Relaxed structures: MgB2

A uniaxial stress strained MgB2 along [11-20]. Positive strain is tensile. The atoms and the rest of the lattice relaxed, so that the only stress is the imposed one.

MgB2 (P6/mmm), relaxed in RPBE (SIESTA):
{"group": "P6/mmm", "cell": {"a": 3.101, "c": 3.566}, "sites": [["B", "2d", "1/3", "2/3", 0.5], ["Mg", "1a", 0, 0, 0]]}

MgB2 (P6/mmm), -0.5% uniaxial strain along [11-20], relaxed in PBEsol (our DFT code):
{"group": "Cmmm", "cell": {"a": 3.046, "b": 5.307, "c": 3.507}, "sites": [["B", "4j", 0, 0.3336, 0.5], ["Mg", "2a", 0, 0, 0]]}

MgB2 (P6/mmm), -0.5% uniaxial strain along [11-20], relaxed in PBE (VASP):
{"group": "Cmmm", "cell": {"a": 3.056, "b": 5.324, "c": 3.53}, "sites": [["B", "4j", 0, 0.3337, 0.5], ["Mg", "2a", 0, 0, 0]]}

MgB2 (P6/mmm), -0.5% uniaxial strain along [11-20], relaxed in r2SCAN (our DFT code):
{"group": "Cmmm", "cell": {"a": 3.051, "b": 5.314, "c": 3.52}, "sites": [["B", "4j", 0, 0.3337, 0.5], ["Mg", "2a", 0, 0, 0]]}

MgB2 (P6/mmm), -0.5% uniaxial strain along [11-20], relaxed in RPBE (SIESTA):
{"group": "Cmmm", "cell": {"a": 3.085, "b": 5.376, "c": 3.568}, "sites": [["B", "4j", 0, 0.3337, 0.5], ["Mg", "2a", 0, 0, 0]]}

MgB2 (P6/mmm), -1% uniaxial strain along [11-20], relaxed in PBEsol (our DFT code):
{"group": "Cmmm", "cell": {"a": 3.031, "b": 5.311, "c": 3.509}, "sites": [["B", "4j", 0, 0.334, 0.5], ["Mg", "2a", 0, 0, 0]]}

MgB2 (P6/mmm), -1% uniaxial strain along [11-20], relaxed in PBE (VASP):
{"group": "Cmmm", "cell": {"a": 3.041, "b": 5.329, "c": 3.532}, "sites": [["B", "4j", 0, 0.334, 0.5], ["Mg", "2a", 0, 0, 0]]}

MgB2 (P6/mmm), -1% uniaxial strain along [11-20], relaxed in r2SCAN (our DFT code):
{"group": "Cmmm", "cell": {"a": 3.036, "b": 5.319, "c": 3.521}, "sites": [["B", "4j", 0, 0.334, 0.5], ["Mg", "2a", 0, 0, 0]]}

MgB2 (P6/mmm), -1% uniaxial strain along [11-20], relaxed in RPBE (SIESTA):
{"group": "Cmmm", "cell": {"a": 3.07, "b": 5.381, "c": 3.569}, "sites": [["B", "4j", 0, 0.334, 0.5], ["Mg", "2a", 0, 0, 0]]}

MgB2 (P6/mmm), -1.5% uniaxial strain along [11-20], relaxed in PBEsol (our DFT code):
{"group": "Cmmm", "cell": {"a": 3.016, "b": 5.316, "c": 3.511}, "sites": [["B", "4j", 0, 0.3344, 0.5], ["Mg", "2a", 0, 0, 0]]}

MgB2 (P6/mmm), -1.5% uniaxial strain along [11-20], relaxed in PBE (VASP):
{"group": "Cmmm", "cell": {"a": 3.025, "b": 5.334, "c": 3.533}, "sites": [["B", "4j", 0, 0.3344, 0.5], ["Mg", "2a", 0, 0, 0]]}

MgB2 (P6/mmm), -1.5% uniaxial strain along [11-20], relaxed in RPBE (SIESTA):
{"group": "Cmmm", "cell": {"a": 3.054, "b": 5.387, "c": 3.571}, "sites": [["B", "4j", 0, 0.3345, 0.5], ["Mg", "2a", 0, 0, 0]]}

MgB2 (P6/mmm), -1.5% uniaxial strain along [11-20], other dimensions held, relaxed in PBEsol (our DFT code):
{"group": "Cmmm", "cell": {"a": 3.016, "b": 5.303, "c": 3.504}, "sites": [["B", "4j", 0, 0.3342, 0.5], ["Mg", "2a", 0, 0, 0]]}

MgB2 (P6/mmm), -1.5% uniaxial strain along [11-20], other dimensions held, relaxed in PBE (VASP):
{"group": "Cmmm", "cell": {"a": 3.025, "b": 5.32, "c": 3.528}, "sites": [["B", "4j", 0, 0.3343, 0.5], ["Mg", "2a", 0, 0, 0]]}

MgB2 (P6/mmm), -1.5% uniaxial strain along [11-20], other dimensions held, relaxed in r2SCAN (our DFT code):
{"group": "Cmmm", "cell": {"a": 3.02, "b": 5.311, "c": 3.518}, "sites": [["B", "4j", 0, 0.3343, 0.5], ["Mg", "2a", 0, 0, 0]]}

MgB2 (P6/mmm), -1.5% uniaxial strain along [11-20], other dimensions held, relaxed in RPBE (SIESTA):
{"group": "Cmmm", "cell": {"a": 3.054, "b": 5.371, "c": 3.566}, "sites": [["B", "4j", 0, 0.3343, 0.5], ["Mg", "2a", 0, 0, 0]]}
